Mg4Zr2SnSiN8 (P1)

This crystal was derived from Mg2GeSiN4 (Pc; itself made from MgSiN2 by substitution) by replacing 50% of the Si by Sn in an ordered pattern, then replacing Ge by Zr.

PBE: plane-wave DFT (VASP), gave the structure
HSE06@PBE: hybrid DFT (GPAW), at the PBE geometry
SevenNet-0+D3(BJ): machine-learned potential, relaxed for itself

Computing times, on virtual CPUs of a shared server
Method | k-points | One run
PBE (VASP) | 6×5×4 | not given
mBJ (VASP) | 6×5×4 | not given
HSE06@PBE (GPAW) | 4×3×2 | 7.1 min on 8 CPUs
SevenNet-0+D3(BJ) | n/a | under 1 s on 1 CPU
One run is the wall time to compute the 16-atom cell from scratch, at fixed geometry with those k-points, plus any analysis of its bands, orbitals and charges, which differs between methods.

Band gap (eV): PBE gives 2.34, HSE06@PBE gives 3.50
Formation energy (eV/atom): PBE gives −0.991, SevenNet-0+D3(BJ) gives −1.097
Volume per atom (Å³): PBE gives 13.40, SevenNet-0+D3(BJ) gives 13.18
Bulk modulus (GPa): SevenNet-0+D3(BJ) gives 134
Harmonic-mean electron mass (m_e): PBE gives 0.428

In PBE the gap is indirect; the valence edge is mainly N p. mBJ in the program VASP disagrees on the harmonic-mean electron mass, giving 0.556 m_e.

At 0 K, SevenNet-0+D3(BJ) finds no imaginary vibration in a supercell of 64 atoms.

The crystal is triclinic (P1). Its primitive cell in POSCAR format:
Mg4Zr2SnSiN8
1.0
-0.0027 -5.2707 0.0012
0.0251 0.0007 5.9099
-6.8806 5.268 -0.01
N Mg Sn Si Zr
8 4 1 1 2
Direct
0.5531 0.1822 0.1603
0.7639 0.3322 0.8713
0.5135 0.8341 0.6239
0.7632 0.6195 0.3701
0.9754 0.1862 0.5878
0.2707 0.6833 0.8804
0.0131 0.835 0.1294
0.2077 0.3291 0.3767
0.1206 0.1789 0.1317
0.1039 0.8261 0.6147
0.366 0.3348 0.8774
0.365 0.6505 0.3759
0.8688 0.6697 0.8753
0.8687 0.3319 0.3728
0.6286 0.8354 0.1398
0.6018 0.1711 0.6126